Relaxed structures: InGaZnO4

A uniaxial stress strained InGaZnO4 along [1-100]. Positive strain is tensile. Indices refer to the conventional cell of the ordered crystal (R3m). The atoms and the rest of the lattice relaxed, so that the only stress is the imposed one.

InGaZnO4 (R3m), relaxed in LDA (SIESTA):
{"group": "R3m", "cell": {"a": 3.311, "c": 25.356}, "sites": [["Ga", "3a", 0, 0, 0.431], ["In", "3a", 0, 0, 0.216], ["O", "3a", 0, 0, 0.0962], ["O", "3a", 0, 0, 0.3539], ["O", "3a", 0, 0, 0.5073], ["O", "3a", 0, 0, 0.9235], ["Zn", "3a", 0, 0, 0.0007]]}

InGaZnO4 (R3m), -1.5% uniaxial strain along [1-100], relaxed in r2SCAN (our DFT code):
{"group": "Cm", "cell": {"a": 5.648, "b": 3.333, "c": 8.819, "beta": 102.16}, "sites": [["Ga", "2a", 0.4309, 0, 0.2938], ["In", "2a", 0.2154, 0, 0.6458], ["O", "2a", 0.0089, 0.5, 0.5207], ["O", "2a", 0.0942, 0, 0.2923], ["O", "2a", 0.3583, 0, 0.0651], ["O", "2a", 0.4217, 0.5, 0.7699], ["Zn", "2a", 0.4992, 0.5, 0.9982]]}

InGaZnO4 (R3m), -1.5% uniaxial strain along [1-100], relaxed in PBEsol (our DFT code):
{"group": "Cm", "cell": {"a": 5.655, "b": 3.337, "c": 8.815, "beta": 102.17}, "sites": [["Ga", "2a", 0.4308, 0, 0.2937], ["In", "2a", 0.2155, 0, 0.6461], ["O", "2a", 0.0091, 0.5, 0.521], ["O", "2a", 0.0939, 0, 0.2919], ["O", "2a", 0.3581, 0, 0.0644], ["O", "2a", 0.4217, 0.5, 0.7702], ["Zn", "2a", 0.4994, 0.5, 0.9984]]}

InGaZnO4 (R3m), -1.5% uniaxial strain along [1-100], relaxed in LDA (SIESTA):
{"group": "Cm", "cell": {"a": 5.648, "b": 3.334, "c": 8.686, "beta": 102.33}, "sites": [["Ga", "2a", 0.4305, 0, 0.2931], ["In", "2a", 0.2161, 0, 0.6477], ["O", "2a", 0.0096, 0.5, 0.5214], ["O", "2a", 0.093, 0, 0.2891], ["O", "2a", 0.3574, 0, 0.0623], ["O", "2a", 0.4216, 0.5, 0.7709], ["Zn", "2a", 0.0003, 0, 0.0012]]}

InGaZnO4 (R3m), -0.75% uniaxial strain along [1-100], relaxed in r2SCAN (our DFT code):
{"group": "Cm", "cell": {"a": 5.691, "b": 3.321, "c": 8.809, "beta": 102.35}, "sites": [["Ga", "2a", 0.4311, 0, 0.2938], ["In", "2a", 0.2153, 0, 0.6458], ["O", "2a", 0.0079, 0.5, 0.5208], ["O", "2a", 0.0958, 0, 0.2922], ["O", "2a", 0.3565, 0, 0.0649], ["O", "2a", 0.4225, 0.5, 0.7697], ["Zn", "2a", 0.4994, 0.5, 0.9985]]}

InGaZnO4 (R3m), -0.75% uniaxial strain along [1-100], relaxed in PBEsol (our DFT code):
{"group": "Cm", "cell": {"a": 5.698, "b": 3.326, "c": 8.806, "beta": 102.37}, "sites": [["Ga", "2a", 0.431, 0, 0.2937], ["In", "2a", 0.2155, 0, 0.6462], ["O", "2a", 0.0081, 0.5, 0.5212], ["O", "2a", 0.0956, 0, 0.2918], ["O", "2a", 0.3563, 0, 0.0642], ["O", "2a", 0.4226, 0.5, 0.77], ["Zn", "2a", 0.4995, 0.5, 0.9987]]}

InGaZnO4 (R3m), -0.75% uniaxial strain along [1-100], relaxed in LDA (SIESTA):
{"group": "Cm", "cell": {"a": 5.691, "b": 3.322, "c": 8.676, "beta": 102.54}, "sites": [["Ga", "2a", 0.4308, 0, 0.2931], ["In", "2a", 0.2161, 0, 0.6478], ["O", "2a", 0.0084, 0.5, 0.5216], ["O", "2a", 0.0946, 0, 0.2889], ["O", "2a", 0.3556, 0, 0.0621], ["O", "2a", 0.4226, 0.5, 0.7708], ["Zn", "2a", 0.0005, 0, 0.0016]]}

InGaZnO4 (R3m), +0.75% uniaxial strain along [1-100], relaxed in r2SCAN (our DFT code):
{"group": "Cm", "cell": {"a": 5.777, "b": 3.3, "c": 8.786, "beta": 102.74}, "sites": [["Ga", "2a", 0.4315, 0, 0.2938], ["In", "2a", 0.2152, 0, 0.646], ["O", "2a", 0.0062, 0.5, 0.5212], ["O", "2a", 0.0988, 0, 0.2919], ["O", "2a", 0.3533, 0, 0.0644], ["O", "2a", 0.4237, 0.5, 0.7694], ["Zn", "2a", 0.4999, 0.5, 0.9993]]}

InGaZnO4 (R3m), +0.75% uniaxial strain along [1-100], relaxed in PBEsol (our DFT code):
{"group": "Cm", "cell": {"a": 5.784, "b": 3.305, "c": 8.782, "beta": 102.77}, "sites": [["Ga", "2a", 0.4315, 0, 0.2937], ["In", "2a", 0.2154, 0, 0.6464], ["O", "2a", 0.0063, 0.5, 0.5216], ["O", "2a", 0.0987, 0, 0.2914], ["O", "2a", 0.353, 0, 0.0637], ["O", "2a", 0.4239, 0.5, 0.7697], ["Zn", "2a", 0.4999, 0.5, 0.9995]]}

InGaZnO4 (R3m), +0.75% uniaxial strain along [1-100], relaxed in LDA (SIESTA):
{"group": "Cm", "cell": {"a": 5.777, "b": 3.3, "c": 8.653, "beta": 102.95}, "sites": [["Ga", "2a", 0.4313, 0, 0.2931], ["In", "2a", 0.216, 0, 0.648], ["O", "2a", 0.0063, 0.5, 0.522], ["O", "2a", 0.0977, 0, 0.2885], ["O", "2a", 0.3522, 0, 0.0615], ["O", "2a", 0.4244, 0.5, 0.7704], ["Zn", "2a", 0.0008, 0, 0.0024]]}

InGaZnO4 (R3m), +1.5% uniaxial strain along [1-100], relaxed in r2SCAN (our DFT code):
{"group": "Cm", "cell": {"a": 5.82, "b": 3.291, "c": 8.773, "beta": 102.94}, "sites": [["Ga", "2a", 0.4317, 0, 0.2938], ["In", "2a", 0.2152, 0, 0.646], ["O", "2a", 0.0054, 0.5, 0.5213], ["O", "2a", 0.1001, 0, 0.2917], ["O", "2a", 0.3518, 0, 0.0641], ["O", "2a", 0.4242, 0.5, 0.7692], ["Zn", "2a", 0.0001, 0, 0.9997]]}

InGaZnO4 (R3m), +1.5% uniaxial strain along [1-100], relaxed in PBEsol (our DFT code):
{"group": "Cm", "cell": {"a": 5.828, "b": 3.295, "c": 8.769, "beta": 102.97}, "sites": [["Ga", "2a", 0.0683, 0.5, 0.7063], ["In", "2a", 0.2847, 0.5, 0.3536], ["O", "2a", 0.0756, 0, 0.2305], ["O", "2a", 0.1485, 0.5, 0.9366], ["O", "2a", 0.3999, 0.5, 0.7088], ["O", "2a", 0.4945, 0, 0.4783], ["Zn", "2a", 0.4999, 0.5, 0.0001]]}

InGaZnO4 (R3m), +1.5% uniaxial strain along [1-100], relaxed in LDA (SIESTA):
{"group": "Cm", "cell": {"a": 5.82, "b": 3.29, "c": 8.639, "beta": 103.15}, "sites": [["Ga", "2a", 0.4315, 0, 0.293], ["In", "2a", 0.2159, 0, 0.6482], ["O", "2a", 0.0054, 0.5, 0.5222], ["O", "2a", 0.0991, 0, 0.2882], ["O", "2a", 0.3506, 0, 0.0611], ["O", "2a", 0.4251, 0.5, 0.7703], ["Zn", "2a", 0.001, 0, 0.0028]]}

InGaZnO4 (R3m), +1.5% uniaxial strain along [1-100], other dimensions held, relaxed in r2SCAN (our DFT code):
{"group": "Cm", "cell": {"a": 5.82, "b": 3.311, "c": 8.804, "beta": 102.73}, "sites": [["Ga", "2a", 0.0683, 0.5, 0.7061], ["In", "2a", 0.2851, 0.5, 0.3541], ["O", "2a", 0.0767, 0, 0.231], ["O", "2a", 0.1469, 0.5, 0.9355], ["O", "2a", 0.4006, 0.5, 0.7083], ["O", "2a", 0.4941, 0, 0.4787], ["Zn", "2a", 0.4995, 0.5, 0.0004]]}

InGaZnO4 (R3m), +1.5% uniaxial strain along [1-100], other dimensions held, relaxed in PBEsol (our DFT code):
{"group": "Cm", "cell": {"a": 5.828, "b": 3.315, "c": 8.801, "beta": 102.75}, "sites": [["Ga", "2a", 0.0683, 0.5, 0.7063], ["In", "2a", 0.285, 0.5, 0.3537], ["O", "2a", 0.0766, 0, 0.2306], ["O", "2a", 0.1472, 0.5, 0.9363], ["O", "2a", 0.4007, 0.5, 0.7088], ["O", "2a", 0.4941, 0, 0.4783], ["Zn", "2a", 0.4996, 0.5, 0.0002]]}

InGaZnO4 (R3m), +1.5% uniaxial strain along [1-100], other dimensions held, relaxed in LDA (SIESTA):
{"group": "Cm", "cell": {"a": 5.82, "b": 3.311, "c": 8.672, "beta": 102.93}, "sites": [["Ga", "2a", 0.0685, 0.5, 0.7069], ["In", "2a", 0.2844, 0.5, 0.352], ["O", "2a", 0.0761, 0, 0.2299], ["O", "2a", 0.148, 0.5, 0.9385], ["O", "2a", 0.4017, 0.5, 0.7118], ["O", "2a", 0.4941, 0, 0.4778], ["Zn", "2a", 0.4986, 0.5, 0.9973]]}
